Crystal record: K5PS4Cl2 (Amm2)

This crystal was derived from Ag5PS4Cl2 (Amm2) by replacing Ag by K.

How was it computed?
Structure relaxed by PBEsol in the program Quantum ESPRESSO. Also run on that structure: the hybrid PBE0@PBE (GPAW). Relaxed separately: the machine-learned potential PET-OMAD-S.

Computing times, on virtual CPUs of a shared server
Method | k-points | One run
PBEsol (Quantum ESPRESSO) | 3×5×5 | 3.9 min on 6 CPUs
TPSS (VASP) | 3×5×5 | not given
PBE0@PBE (GPAW) | 2×3×3 | not given
PET-OMAD-S | n/a | under 1 s on 1 CPU
One run is the wall time to compute the 12-atom cell from scratch, at fixed geometry with those k-points, plus any analysis of its bands, orbitals and charges, which differs between methods.

An atom moved by 0.9 Å as the cell relaxed, so its bonds may not be those that it was built with. The cell's proportions changed by 34% as it relaxed. The PBE0@PBE k-mesh misses a band edge, which was reached by a step of 0.12 eV along the PBEsol bands. The formation energy's elemental references include orthorhombic P and the S8 molecule.

What does the calculation predict?
Method | Band gap (eV) | Formation energy (eV/atom) | Volume per atom (Å³) | Mean static permittivity
PBEsol | 2.77 | −1.305 | 29.98 | 6.3
PBE0@PBE | 4.67 | n/a | n/a | n/a
PET-OMAD-S | n/a | −1.300 | 30.01 | n/a

In PBEsol the gap is direct; the valence edge is mainly S p; the conduction edge is mainly S p and P s. PBE in the program VASP disagrees on the volume per atom, giving 32.13 Å³.

What is known of its stability?
At 0 K, PBEsol finds no imaginary vibration at the zone centre.

Where are the atoms?
data_K5PS4Cl2
_symmetry_space_group_name_H-M 'Amm2'
_symmetry_Int_Tables_number 38
_cell_length_a 9.238
_cell_length_b 10.495
_cell_length_c 7.421
_cell_angle_alpha 90
_cell_angle_beta 90
_cell_angle_gamma 90
loop_
_atom_site_label
_atom_site_fract_x
_atom_site_fract_y
_atom_site_fract_z
P1 0 0 0.3926
S1 0.1814 0 0.5544
S2 0 0.1569 0.2277
Cl1 0.5 0.235 0.1719
K1 0.2383 0.3029 0.4202
K2 0.5 0 0.425